Relaxed structures: Ag2CuAl2

In Ag2CuAl2, one Cu atom in 7 was replaced by Ni or Pd. All runs used one cell of 35 atoms, in which the atoms and the lattice relaxed.

Ag2CuAl2 (R3m), relaxed in r2SCAN+rVV10:
{"group": "R3m", "cell": {"a": 2.852, "c": 32.68}, "sites": [["Ag", "3a", 0, 0, 0.1951], ["Ag", "3a", 0, 0, 0.6015], ["Al", "3a", 0, 0, 0.0022], ["Al", "3a", 0, 0, 0.4047], ["Cu", "3a", 0, 0, 0.7964]]}

Ni substituting for Cu in Ag2CuAl2 (R3m), 1 in 7, relaxed in r2SCAN:
{"group": "R3", "cell": {"a": 7.567, "c": 32.795}, "sites": [["Ag", "3a", 0, 0, 0.173], ["Ag", "3a", 0, 0, 0.7664], ["Ag", "9b", 0.0472, 0.8091, 0.8398], ["Ag", "9b", 0.0473, 0.8111, 0.4328], ["Ag", "9b", 0.1425, 0.4283, 0.1732], ["Ag", "9b", 0.1432, 0.4283, 0.7662], ["Al", "3a", 0, 0, 0.5736], ["Al", "3a", 0, 0, 0.9769], ["Al", "9b", 0.0475, 0.8088, 0.2405], ["Al", "9b", 0.05, 0.8114, 0.6431], ["Al", "9b", 0.1422, 0.4294, 0.574], ["Al", "9b", 0.1452, 0.4321, 0.9768], ["Cu", "9b", 0.0507, 0.8078, 0.0344], ["Cu", "9b", 0.1443, 0.4251, 0.3677], ["Ni", "3a", 0, 0, 0.3648]]}

Ni substituting for Cu in Ag2CuAl2 (R3m), 1 in 7, relaxed in PBEsol:
{"group": "R3", "cell": {"a": 7.546, "c": 32.506}, "sites": [["Ag", "3a", 0, 0, 0.4809], ["Ag", "3a", 0, 0, 0.8869], ["Ag", "9b", 0.0471, 0.809, 0.5537], ["Ag", "9b", 0.0473, 0.8112, 0.1474], ["Ag", "9b", 0.1424, 0.4282, 0.8871], ["Ag", "9b", 0.1432, 0.4283, 0.4807], ["Al", "3a", 0, 0, 0.2872], ["Al", "3a", 0, 0, 0.6915], ["Al", "9b", 0.0475, 0.8089, 0.9541], ["Al", "9b", 0.0501, 0.8115, 0.3576], ["Al", "9b", 0.1422, 0.4294, 0.2875], ["Al", "9b", 0.1451, 0.432, 0.6914], ["Cu", "9b", 0.0505, 0.8077, 0.7492], ["Cu", "9b", 0.1444, 0.4253, 0.0825], ["Ni", "3a", 0, 0, 0.0799]]}

Ni substituting for Cu in Ag2CuAl2 (R3m), 1 in 7, relaxed in r2SCAN+rVV10:
{"group": "R3", "cell": {"a": 7.536, "c": 32.676}, "sites": [["Ag", "3a", 0, 0, 0.4808], ["Ag", "3a", 0, 0, 0.887], ["Ag", "9b", 0.0471, 0.809, 0.5538], ["Ag", "9b", 0.0473, 0.8111, 0.1472], ["Ag", "9b", 0.1425, 0.4283, 0.8871], ["Ag", "9b", 0.1432, 0.4283, 0.4806], ["Al", "3a", 0, 0, 0.2877], ["Al", "3a", 0, 0, 0.6912], ["Al", "9b", 0.0475, 0.8089, 0.9546], ["Al", "9b", 0.0498, 0.8112, 0.3574], ["Al", "9b", 0.1422, 0.4293, 0.2881], ["Al", "9b", 0.1451, 0.4319, 0.6912], ["Cu", "9b", 0.0504, 0.8081, 0.749], ["Cu", "9b", 0.1443, 0.4255, 0.0822], ["Ni", "3a", 0, 0, 0.0795]]}

Pd substituting for Cu in Ag2CuAl2 (R3m), 1 in 7, relaxed in r2SCAN:
{"group": "R3", "cell": {"a": 7.585, "c": 32.917}, "sites": [["Ag", "3a", 0, 0, 0.1128], ["Ag", "3a", 0, 0, 0.5187], ["Ag", "9b", 0.0457, 0.2379, 0.1862], ["Ag", "9b", 0.0476, 0.2386, 0.779], ["Ag", "9b", 0.1409, 0.7146, 0.5183], ["Ag", "9b", 0.143, 0.7149, 0.1123], ["Al", "3a", 0, 0, 0.3095], ["Al", "3a", 0, 0, 0.7122], ["Al", "9b", 0.0475, 0.2376, 0.3788], ["Al", "9b", 0.0483, 0.2425, 0.9764], ["Al", "9b", 0.1428, 0.714, 0.7119], ["Al", "9b", 0.1431, 0.7143, 0.3097], ["Cu", "9b", 0.0474, 0.2332, 0.5847], ["Cu", "9b", 0.1417, 0.7101, 0.9181], ["Pd", "3a", 0, 0, 0.9207]]}

Pd substituting for Cu in Ag2CuAl2 (R3m), 1 in 7, relaxed in PBEsol:
{"group": "R3", "cell": {"a": 7.561, "c": 32.633}, "sites": [["Ag", "3a", 0, 0, 0.256], ["Ag", "3a", 0, 0, 0.6614], ["Ag", "9b", 0.0458, 0.2379, 0.3288], ["Ag", "9b", 0.0477, 0.2386, 0.9221], ["Ag", "9b", 0.1411, 0.7147, 0.6609], ["Ag", "9b", 0.1429, 0.715, 0.2555], ["Al", "3a", 0, 0, 0.452], ["Al", "3a", 0, 0, 0.8558], ["Al", "9b", 0.0475, 0.2376, 0.5224], ["Al", "9b", 0.0483, 0.2425, 0.1191], ["Al", "9b", 0.1429, 0.7142, 0.8555], ["Al", "9b", 0.1434, 0.7146, 0.4523], ["Cu", "9b", 0.0481, 0.2344, 0.727], ["Cu", "9b", 0.1412, 0.7111, 0.0604], ["Pd", "3a", 0, 0, 0.0631]]}

Pd substituting for Cu in Ag2CuAl2 (R3m), 1 in 7, relaxed in r2SCAN+rVV10:
{"group": "R3", "cell": {"a": 7.552, "c": 32.8}, "sites": [["Ag", "3a", 0, 0, 0.1131], ["Ag", "3a", 0, 0, 0.5186], ["Ag", "9b", 0.0457, 0.2379, 0.186], ["Ag", "9b", 0.0476, 0.2385, 0.7792], ["Ag", "9b", 0.1409, 0.7146, 0.5182], ["Ag", "9b", 0.143, 0.715, 0.1126], ["Al", "3a", 0, 0, 0.3095], ["Al", "3a", 0, 0, 0.7124], ["Al", "9b", 0.0475, 0.2377, 0.379], ["Al", "9b", 0.0483, 0.2425, 0.9763], ["Al", "9b", 0.1428, 0.714, 0.7121], ["Al", "9b", 0.143, 0.7142, 0.3096], ["Cu", "9b", 0.0473, 0.2336, 0.5844], ["Cu", "9b", 0.1419, 0.7104, 0.9178], ["Pd", "3a", 0, 0, 0.9204]]}
